Relaxed structures: WMo3

In WMo3, every Mo atom was replaced by Ti, Nb or Ru. Each began in the structure of WMo3, and the atoms and the lattice relaxed within its symmetry.

WTi3 (P2/m), relaxed in PBEsol (GPAW):
{"group": "P2/m", "cell": {"a": 2.789, "b": 4.427, "c": 5.332, "beta": 102.3}, "sites": [["Ti", "1a", 0, 0, 0], ["Ti", "2n", 0.3113, 0.5, 0.7382], ["W", "1g", 0.5, 0, 0.5]]}

WRu3 (P2/m), held on the lattice of WMo3, relaxed in PBEsol (GPAW):
{"group": "P2/m", "cell": {"a": 2.714, "b": 4.439, "c": 5.196, "beta": 100.04}, "sites": [["Ru", "1a", 0, 0, 0], ["Ru", "2n", 0.3653, 0.5, 0.7498], ["W", "1g", 0.5, 0, 0.5]]}
